Relaxed structures: PbNiCl4

Biaxial strain was applied to PbNiCl4 in the (100) plane. Positive strain is tensile. Indices refer to the conventional cell of the ordered crystal (C2/m). The atoms and the rest of the lattice relaxed, so that the only stress is the imposed one.

PbNiCl4 (C2/m), -1.5% biaxial strain in the (100) plane, spin-polarized, relaxed in rev-vdW-DF2 (VASP):
{"group": "C2/m", "cell": {"a": 11.506, "b": 3.68, "c": 6.934, "beta": 104.03}, "sites": [["Cl", "4i", 0.1176, 0, 0.4152], ["Cl", "4i", 0.1362, 0.5, 0.8237], ["Ni", "2d", 0, 0.5, 0.5], ["Pb", "2a", 0, 0, 0]]}

PbNiCl4 (C2/m), -3% biaxial strain in the (100) plane, spin-polarized, relaxed in rev-vdW-DF2 (VASP):
{"group": "C2/m", "cell": {"a": 11.67, "b": 3.624, "c": 6.829, "beta": 103.4}, "sites": [["Cl", "4i", 0.1178, 0, 0.4145], ["Cl", "4i", 0.1371, 0.5, 0.8239], ["Ni", "2d", 0, 0.5, 0.5], ["Pb", "2a", 0, 0, 0]]}

PbNiCl4 (C2/m), -4.5% biaxial strain in the (100) plane, spin-polarized, relaxed in rev-vdW-DF2 (VASP):
{"group": "C2/m", "cell": {"a": 11.836, "b": 3.568, "c": 6.723, "beta": 102.74}, "sites": [["Cl", "4i", 0.118, 0, 0.4136], ["Cl", "4i", 0.1381, 0.5, 0.8241], ["Ni", "2d", 0, 0.5, 0.5], ["Pb", "2a", 0, 0, 0]]}

PbNiCl4 (C2/m), -4.5% biaxial strain in the (100) plane, other dimensions held, spin-polarized, relaxed in rev-vdW-DF2 (VASP):
{"group": "C2/m", "cell": {"a": 11.303, "b": 3.568, "c": 6.723, "beta": 103.96}, "sites": [["Cl", "4i", 0.122, 0, 0.4173], ["Cl", "4i", 0.1433, 0.5, 0.8266], ["Ni", "2d", 0, 0.5, 0.5], ["Pb", "2a", 0, 0, 0]]}
